Relaxed structures: Y2Pt6Al

Films of Y2Pt6Al with (001) faces were cut to different thicknesses. Each has the bulk's composition, and bare surfaces. Indices refer to the conventional cell of the ordered crystal (C2/m). The in-plane lattice was held at the bulk's, and all atoms relaxed.

The (001) surface of Y2Pt6Al (C2/m), 6.0 Å film, relaxed in r2SCAN:
9
Lattice="5.5489 -0.0054 0 -2.7421 4.824 0 0 0 16.7399" pbc="T T F"
Pt -1.296 2.405 6.57
Pt -2.638 4.763 6.57
Pt 0.075 4.76 6.57
Y 1.477 2.366 7.591
Al 4.239 0.758 8.37
Y -1.29 3.978 9.149
Pt 0.112 1.585 10.17
Pt 2.825 1.581 10.169
Pt 1.483 3.939 10.17

The (001) surface of Y2Pt6Al (C2/m), 6.0 Å film, relaxed in PBEsol:
9
Lattice="5.5068 -0.0001 0 -2.7167 4.7901 0 0 0 16.7399" pbc="T T F"
Pt -1.283 2.388 6.568
Pt -2.612 4.729 6.569
Pt 0.08 4.727 6.568
Y 1.469 2.352 7.6
Al 4.208 0.757 8.37
Y -1.277 3.951 9.14
Pt 0.112 1.576 10.172
Pt 2.804 1.574 10.171
Pt 1.475 3.915 10.172

The (001) surface of Y2Pt6Al (C2/m), 12.0 Å film, relaxed in r2SCAN:
18
Lattice="5.5489 -0.0054 0 -2.7421 4.824 0 0 0 22.755" pbc="T T F"
Pt -1.27 2.389 6.546
Pt 0.103 4.745 6.546
Pt -2.616 4.75 6.561
Y 1.502 2.352 7.546
Al 4.246 0.753 8.374
Y -1.268 3.966 9.159
Pt 0.148 1.576 10.204
Pt 2.862 1.56 10.226
Pt 1.509 3.913 10.204
Pt 4.306 0.718 12.529
Pt 1.472 0.708 12.551
Pt 2.917 3.189 12.551
Y 0.146 3.142 13.596
Al 2.922 1.525 14.381
Y -2.624 4.755 15.209
Pt -1.225 2.363 16.209
Pt 1.493 2.357 16.194
Pt 0.147 4.719 16.209

The (001) surface of Y2Pt6Al (C2/m), 12.0 Å film, relaxed in PBEsol:
18
Lattice="5.5068 -0.0001 0 -2.7167 4.7901 0 0 0 22.755" pbc="T T F"
Pt -1.262 2.375 6.563
Pt -2.595 4.719 6.578
Pt 0.101 4.716 6.563
Y 1.487 2.342 7.57
Al 4.21 0.756 8.392
Y -1.264 3.944 9.172
Pt 0.139 1.574 10.227
Pt 2.834 1.557 10.242
Pt 1.49 3.892 10.227
Pt 1.47 0.696 12.528
Pt 4.283 0.713 12.513
Pt 2.91 3.168 12.528
Y 0.157 3.116 13.583
Al 2.907 1.514 14.363
Y -2.594 4.719 15.185
Pt -1.209 2.344 16.192
Pt 1.488 2.341 16.177
Pt 0.155 4.685 16.192

The (001) surface of Y2Pt6Al (C2/m), 18.0 Å film, relaxed in r2SCAN:
27
Lattice="5.5489 -0.0054 0 -2.7421 4.824 0 0 0 28.7702" pbc="T T F"
Pt -1.262 2.385 6.526
Pt -2.608 4.746 6.542
Pt 0.11 4.74 6.526
Y 1.51 2.347 7.534
Al 4.253 0.749 8.356
Y -1.26 3.96 9.143
Pt 0.15 1.572 10.188
Pt 2.867 1.557 10.204
Pt 1.513 3.913 10.188
Pt 1.505 0.688 12.522
Pt 4.331 0.704 12.523
Pt 2.95 3.17 12.522
Y 0.175 3.125 13.551
Al 2.929 1.52 14.385
Y -2.607 4.745 15.219
Pt 1.528 2.337 16.247
Pt -1.195 2.358 16.248
Pt 0.166 4.695 16.248
Pt 0.16 1.474 18.582
Pt 2.991 1.484 18.566
Pt 1.603 3.952 18.582
Y -1.173 3.91 19.627
Al 1.605 2.292 20.414
Y 4.349 0.694 21.236
Pt 1.571 0.662 22.244
Pt 0.176 3.124 22.228
Pt 3.006 3.125 22.244

The (001) surface of Y2Pt6Al (C2/m), 18.0 Å film, relaxed in PBEsol:
27
Lattice="5.5068 -0.0001 0 -2.7167 4.7901 0 0 0 28.7702" pbc="T T F"
Pt -1.261 2.375 6.56
Pt -2.595 4.719 6.576
Pt 0.102 4.715 6.56
Y 1.488 2.341 7.576
Al 4.211 0.755 8.391
Y -1.262 3.942 9.173
Pt 0.134 1.574 10.23
Pt 2.832 1.558 10.236
Pt 1.487 3.896 10.23
Pt 1.498 0.68 12.516
Pt 4.301 0.703 12.526
Pt 2.938 3.152 12.516
Y 0.18 3.103 13.553
Al 2.909 1.513 14.385
Y -2.586 4.714 15.217
Pt 1.517 2.324 16.244
Pt -1.188 2.347 16.254
Pt 0.163 4.665 16.254
Pt 0.176 1.453 18.54
Pt 2.985 1.469 18.534
Pt 1.613 3.92 18.54
Y -1.145 3.874 19.597
Al 1.607 2.272 20.379
Y 4.329 0.686 21.194
Pt 1.571 0.651 22.21
Pt 0.189 3.098 22.194
Pt 2.999 3.102 22.21
